Relaxed structures: Mn2SnMoO7

Biaxial strain was applied to Mn2SnMoO7 in the (001) plane. Positive strain is tensile. Indices refer to the conventional cell of the ordered crystal (Cm). The atoms and the rest of the lattice relaxed, so that the only stress is the imposed one.

Mn2SnMoO7 (Cm), -2% biaxial strain in the (001) plane, spin-polarized, relaxed in LDA (VASP):
{"group": "Cm", "cell": {"a": 6.547, "b": 8.381, "c": 5.378, "beta": 102.87}, "sites": [["Mn", "4b", 0.4839, 0.1877, 0.5135], ["Mo", "2a", 0.2499, 0.5, 0.1022], ["O", "2a", 0.0617, 0.5, 0.7837], ["O", "2a", 0.4513, 0, 0.2433], ["O", "2a", 0.4859, 0.5, 0.989], ["O", "4b", 0.2307, 0.1926, 0.691], ["O", "4b", 0.2815, 0.323, 0.287], ["Sn", "2a", 0.2589, 0, 0.8988]]}

Mn2SnMoO7 (Cm), -1% biaxial strain in the (001) plane, spin-polarized, relaxed in LDA (VASP):
{"group": "Cm", "cell": {"a": 6.614, "b": 8.466, "c": 5.338, "beta": 103.5}, "sites": [["Mn", "4b", 0.0173, 0.3126, 0.4844], ["Mo", "2a", 0.248, 0, 0.8984], ["O", "2a", 0.0156, 0, 0.0147], ["O", "2a", 0.0465, 0.5, 0.7552], ["O", "2a", 0.4405, 0, 0.2168], ["O", "4b", 0.2152, 0.1751, 0.7123], ["O", "4b", 0.2708, 0.3086, 0.31], ["Sn", "2a", 0.2428, 0.5, 0.1014]]}

Mn2SnMoO7 (Cm), +1% biaxial strain in the (001) plane, spin-polarized, relaxed in LDA (VASP):
{"group": "Cm", "cell": {"a": 6.748, "b": 8.637, "c": 5.261, "beta": 104.63}, "sites": [["Mn", "4b", 0.4807, 0.1873, 0.5185], ["Mo", "2a", 0.2563, 0.5, 0.1002], ["O", "2a", 0.0566, 0.5, 0.7826], ["O", "2a", 0.456, 0, 0.2477], ["O", "2a", 0.483, 0.5, 0.9811], ["O", "4b", 0.2266, 0.1891, 0.6874], ["O", "4b", 0.2896, 0.3288, 0.2896], ["Sn", "2a", 0.2542, 0, 0.8974]]}

Mn2SnMoO7 (Cm), +2% biaxial strain in the (001) plane, spin-polarized, relaxed in LDA (VASP):
{"group": "Cm", "cell": {"a": 6.816, "b": 8.723, "c": 5.223, "beta": 105.23}, "sites": [["Mn", "4b", 0.4798, 0.1871, 0.5198], ["Mo", "2a", 0.2589, 0.5, 0.0995], ["O", "2a", 0.0556, 0.5, 0.7824], ["O", "2a", 0.456, 0, 0.2496], ["O", "2a", 0.4823, 0.5, 0.9787], ["O", "4b", 0.2254, 0.1882, 0.686], ["O", "4b", 0.292, 0.3308, 0.291], ["Sn", "2a", 0.2528, 0, 0.8963]]}

Mn2SnMoO7 (Cm), +2% biaxial strain in the (001) plane, other dimensions held, spin-polarized, relaxed in LDA (VASP):
{"group": "Cm", "cell": {"a": 6.82, "b": 8.723, "c": 5.302, "beta": 104.33}, "sites": [["Mn", "4b", 0.4794, 0.1879, 0.5198], ["Mo", "2a", 0.2587, 0.5, 0.0994], ["O", "2a", 0.0579, 0.5, 0.7871], ["O", "2a", 0.4535, 0, 0.248], ["O", "2a", 0.4828, 0.5, 0.9797], ["O", "4b", 0.2247, 0.1868, 0.6846], ["O", "4b", 0.2916, 0.3315, 0.2895], ["Sn", "2a", 0.2556, 0, 0.8979]]}
